Relaxed structures: Cr5Ir

One point defect at a time was put into Cr5Ir: Cr vacancy (14-fold site); Cr vacancy (13-fold site); Ir vacancy. The perfect cell has 24 atoms. Its lattice was held, and the atoms relaxed.

A neutral Cr vacancy (14-fold site) in Cr5Ir (P4/mmm), 24-atom cell, spin-polarized, relaxed in PBEsol:
{"group": "I4/mmm", "cell": {"a": 5.633, "c": 17.672}, "sites": [["Cr", "2b", 0, 0, 0.5], ["Cr", "4c", 0, 0.5, 0], ["Cr", "4e", 0, 0, 0.155], ["Cr", "4e", 0, 0, 0.3469], ["Cr", "8g", 0, 0.5, 0.1545], ["Cr", "16m", 0.248, 0.248, 0.0789], ["Ir", "8f", 0.25, 0.25, 0.25]]}

A neutral Cr vacancy (14-fold site) in Cr5Ir (P4/mmm), 24-atom cell, spin-polarized, relaxed in r2SCAN (doubtful):
{"group": "I4/mmm", "cell": {"a": 5.913, "c": 18.072}, "sites": [["Cr", "2b", 0, 0, 0.5], ["Cr", "4c", 0, 0.5, 0], ["Cr", "4e", 0, 0, 0.1641], ["Cr", "4e", 0, 0, 0.3411], ["Cr", "8g", 0, 0.5, 0.1602], ["Cr", "16m", 0.2479, 0.2479, 0.0812], ["Ir", "8f", 0.25, 0.25, 0.25]]}

A neutral Cr vacancy (13-fold site) in Cr5Ir (P4/mmm), 24-atom cell, spin-polarized, relaxed in PBEsol:
{"group": "I4mm", "cell": {"a": 5.633, "c": 17.672}, "sites": [["Cr", "2a", 0, 0, 0.0005], ["Cr", "2a", 0, 0, 0.3466], ["Cr", "2a", 0, 0, 0.5037], ["Cr", "2a", 0, 0, 0.6588], ["Cr", "2a", 0, 0, 0.8359], ["Cr", "4b", 0, 0.5, 0.0009], ["Cr", "4b", 0, 0.5, 0.1558], ["Cr", "4b", 0, 0.5, 0.3433], ["Cr", "8c", 0.2464, 0.2464, 0.0824], ["Cr", "8c", 0.2499, 0.2499, 0.9209], ["Ir", "8c", 0.2398, 0.2398, 0.2465]]}

A neutral Cr vacancy (13-fold site) in Cr5Ir (P4/mmm), 24-atom cell, spin-polarized, relaxed in r2SCAN (doubtful):
{"group": "I4mm", "cell": {"a": 5.913, "c": 18.072}, "sites": [["Cr", "2a", 0, 0, 0.3415], ["Cr", "2a", 0, 0, 0.5039], ["Cr", "2a", 0, 0, 0.6669], ["Cr", "2a", 0, 0, 0.8293], ["Cr", "2a", 0, 0, 0.9991], ["Cr", "4b", 0, 0.5, 0.0019], ["Cr", "4b", 0, 0.5, 0.164], ["Cr", "4b", 0, 0.5, 0.3376], ["Cr", "8c", 0.2454, 0.2454, 0.0849], ["Cr", "8c", 0.25, 0.25, 0.9185], ["Ir", "8c", 0.2355, 0.2355, 0.2459]]}

A neutral Ir vacancy in Cr5Ir (P4/mmm), 24-atom cell, spin-polarized, relaxed in PBEsol (doubtful):
{"group": "I4/mmm", "cell": {"a": 5.633, "c": 17.672}, "sites": [["Cr", "4e", 0, 0, 0.1628], ["Cr", "4e", 0, 0, 0.3263], ["Cr", "8f", 0.25, 0.25, 0.25], ["Cr", "8g", 0, 0.5, 0.1695], ["Cr", "16m", 0.239, 0.239, 0.4089], ["Ir", "2a", 0, 0, 0], ["Ir", "4c", 0, 0.5, 0]]}

A neutral Ir vacancy in Cr5Ir (P4/mmm), 24-atom cell, spin-polarized, relaxed in r2SCAN (doubtful):
{"group": "I4/mmm", "cell": {"a": 5.913, "c": 18.072}, "sites": [["Cr", "4e", 0, 0, 0.1625], ["Cr", "4e", 0, 0, 0.3278], ["Cr", "8f", 0.25, 0.25, 0.25], ["Cr", "8g", 0, 0.5, 0.1669], ["Cr", "16m", 0.2371, 0.2371, 0.4154], ["Ir", "2a", 0, 0, 0], ["Ir", "4c", 0, 0.5, 0]]}
